Relaxed structures: Rh7Co2

One point defect at a time was put into Rh7Co2: Co vacancy; Rh vacancy (next to 2 Co and 10 Rh). The perfect cell has 27 atoms. Its lattice was held, and the atoms relaxed.

Rh7Co2 (P-31m), spin-polarized, not the ground state, relaxed in PBEsol:
{"group": "P-31m", "cell": {"a": 4.575, "c": 6.423}, "sites": [["Co", "2c", "1/3", "2/3", 0], ["Rh", "1a", 0, 0, 0], ["Rh", "6k", 0, 0.3362, 0.3268]]}

A neutral Co vacancy in Rh7Co2 (P-31m), 27-atom cell, spin-polarized, not the ground state, relaxed in r2SCAN:
{"group": "R32", "cell": {"a": 7.982, "c": 19.554}, "sites": [["Co", "6c", 0, 0, 0.1662], ["Co", "9e", 0, 0.3362, 0.5], ["Rh", "9e", 0, 0.6721, 0.5], ["Rh", "18f", 0.1098, 0.221, 0.3908], ["Rh", "18f", 0.1102, 0.2221, 0.725], ["Rh", "18f", 0.1108, 0.2221, 0.0577]]}

A neutral Co vacancy in Rh7Co2 (P-31m), 27-atom cell, spin-polarized, not the ground state, relaxed in PBEsol:
{"group": "R32", "cell": {"a": 7.924, "c": 19.27}, "sites": [["Co", "6c", 0, 0, 0.167], ["Co", "9e", 0, 0.3398, 0.5], ["Rh", "9e", 0, 0.669, 0.5], ["Rh", "18f", 0.1087, 0.2206, 0.3916], ["Rh", "18f", 0.1099, 0.2209, 0.7241], ["Rh", "18f", 0.1101, 0.2226, 0.0578]]}

A neutral Rh vacancy (next to 2 Co and 10 Rh) in Rh7Co2 (P-31m), 27-atom cell, spin-polarized, not the ground state, relaxed in r2SCAN:
26
Lattice="4.6084 0 6.5181 -2.3042 3.991 6.5181 -2.3042 -3.991 6.5181" pbc="T T T"
Rh -1.528 -2.656 4.395
Rh 0.783 -1.319 4.352
Rh -1.535 0 4.392
Rh 3.056 0 4.393
Rh 0.783 1.319 4.352
Rh -1.528 2.656 4.395
Co -2.305 -1.338 6.527
Co 2.299 -1.326 6.519
Rh 0.008 0 6.513
Co -2.305 1.338 6.527
Co 2.299 1.326 6.519
Rh -0.772 -1.373 8.637
Rh -0.772 1.373 8.637
Rh 1.533 0 8.654
Rh 0.767 -1.345 10.906
Rh -1.54 0 10.911
Rh 0.767 1.345 10.906
Co -2.292 -1.336 13.036
Rh 0.012 0 13.043
Co -2.292 1.336 13.036
Rh -4.583 0 13.066
Rh 1.525 -2.657 15.17
Rh -0.803 -1.319 15.161
Rh 1.543 0 15.184
Rh -0.803 1.319 15.161
Rh 1.525 2.657 15.17

A neutral Rh vacancy (next to 2 Co and 10 Rh) in Rh7Co2 (P-31m), 27-atom cell, spin-polarized, not the ground state, relaxed in PBEsol:
26
Lattice="4.5751 0 6.4233 -2.2876 3.9622 6.4233 -2.2876 -3.9622 6.4233" pbc="T T T"
Rh -1.514 -2.636 4.33
Rh 0.778 -1.313 4.296
Rh -1.537 0 4.321
Rh 3.034 0 4.327
Rh 0.778 1.313 4.296
Rh -1.514 2.636 4.33
Co -2.287 -1.327 6.433
Co 2.287 -1.315 6.428
Rh 0.001 0 6.42
Co -2.287 1.327 6.433
Co 2.287 1.315 6.428
Rh 1.483 -2.648 8.524
Rh -0.771 -1.365 8.522
Rh 1.533 0 8.517
Rh -0.771 1.365 8.522
Rh 1.483 2.648 8.524
Rh 0.764 -1.339 10.737
Rh -1.542 0 10.741
Rh 0.764 1.339 10.737
Co -2.276 -1.329 12.842
Co -2.276 1.329 12.842
Rh -4.545 0 12.882
Rh 0 0 12.853
Rh 1.525 -2.637 14.952
Rh 1.536 0 14.954
Rh 1.525 2.637 14.952
